Computed properties of Au3NbSe2S2 (Cmm2)

This crystal was derived from Cu3NbSe4 (P-43m) by replacing Cu by Au, then replacing 50% of the Se by S in an ordered pattern.

Structure relaxed by PBE in our DFT code. Also run on that structure: G0W0@PBE (VASP). Relaxed separately: the machine-learned potential PET-OMAD-S.

Computing times, on virtual CPUs of a shared Intel Xeon (Granite Rapids) server
Method | k-points | One run
PBE (our DFT code) | 4×4×4 | 77 s on 1 CPU
r2SCAN (our DFT code) | 4×4×4 | 64 s on 1 CPU
HSEsol (our DFT code) | 3×3×3 | 3.2 min on 2 CPUs
G0W0@PBE (VASP) | 2×2×2 | not given
PET-OMAD-S | n/a | under 1 s on 1 CPU
One run is the wall time to compute the 8-atom cell from scratch, at fixed geometry with those k-points, plus any analysis of its bands, orbitals and charges, which differs between methods.

The G0W0@PBE gap is rough, as its k-mesh is coarse.

The crystal is orthorhombic (Cmm2). Its primitive cell in JSON:
{"lattice_angstrom": [[6.0413, 0.1178, 0.0], [0.1178, 6.0413, 0.0], [0.0, 0.0, 6.0415]], "species": ["Au", "Au", "Au", "S", "S", "Se", "Se", "Nb"], "fractional": [[0.5, 0.0, 0.007], [0.0, 0.0, 0.5017], [0.0, 0.5, 0.007], [0.2206, 0.2206, 0.2292], [0.7794, 0.7794, 0.2292], [0.7522, 0.2478, 0.7623], [0.2478, 0.7522, 0.7623], [0.0, 0.0, 0.0012]]}

Property | Method and value
Band gap (eV) | PBE gives 0.42, G0W0@PBE gives 0.91
Volume per atom (Å³) | PBE gives 27.55, PET-OMAD-S gives 26.30
Bulk modulus (GPa) | PBE gives 33, PET-OMAD-S gives 38
Harmonic-mean electron mass (m_e) | PBE gives 0.219
Harmonic-mean hole mass (m_e) | PBE gives 0.48

In PBE the gap is indirect; the valence edge is mainly S p, Au d and Se p. The hybrid HSEsol in our DFT code disagrees on the band gap, giving 1.23 eV.

At 0 K, PBE finds no imaginary vibration at the zone centre.